Computed properties of CsRbCd2SbP (P-3m1)

CsRbCd2SbP was built from CsRbZn2P2 (P-3m1) by making a 2 + 2 superlattice of P and Sb (0001) planes, then replacing Zn by Cd.

The geometry is from PBEsol (VASP, 500 eV cutoff) under symmetry constraints. Values from the machine-learned potential PET-OMat-S, r2SCAN (VASP) and SOGGA (VASP) follow a separate relaxation.

Computing times, on virtual CPUs of a shared Intel Xeon server
Method | k-points | One run
PBEsol (VASP) | 8×8×1 | 4 min on 1 CPU
SOGGA (VASP) | 8×8×1 | 4.6 min on 1 CPU
r2SCAN (VASP) | 8×8×1 | 4.1 min on 8 CPUs
PET-OMat-S | n/a | under 1 s on 1 CPU
One run is the wall time to compute the 12-atom cell from scratch, at fixed geometry with those k-points, plus any analysis of its bands, orbitals and charges, which differs between methods.

The formation energy's elemental references include orthorhombic P. SOGGA is a GGA for solids, which keeps the gradient expansion to second order.

The crystal is trigonal (P-3m1). Its primitive cell in extended XYZ format, in Å:
12
Lattice="4.6349 0 0 -2.3174 4.0139 0 0 0 22.2312" pbc="T T T"
Sb 0 2.676 8.171
Sb 2.317 1.338 14.061
P 0 2.676 19.465
P 2.317 1.338 2.767
Cd 0 2.676 2.77
Cd 0 2.676 14.184
Cd 2.317 1.338 8.047
Cd 2.317 1.338 19.461
Rb 0 0 5.297
Rb 0 0 16.934
Cs 0 0 0
Cs 0 0 11.116

At 0 K, PET-OMat-S finds no imaginary vibration in a supercell of 48 atoms.

Formation energy (eV/atom): PBEsol gives −0.307, PET-OMat-S gives −0.318, r2SCAN gives −0.442, SOGGA gives −0.258
Volume per atom (Å³): PBEsol gives 34.47, PET-OMat-S gives 36.94, r2SCAN gives 35.63, SOGGA gives 33.96
Bulk modulus (GPa): PBEsol gives 26, PET-OMat-S gives 22
Shear modulus (GPa): PBEsol gives 15, PET-OMat-S gives 14
Debye temperature from elasticity (K): PBEsol gives 182, PET-OMat-S gives 176

It has no band gap in PBEsol.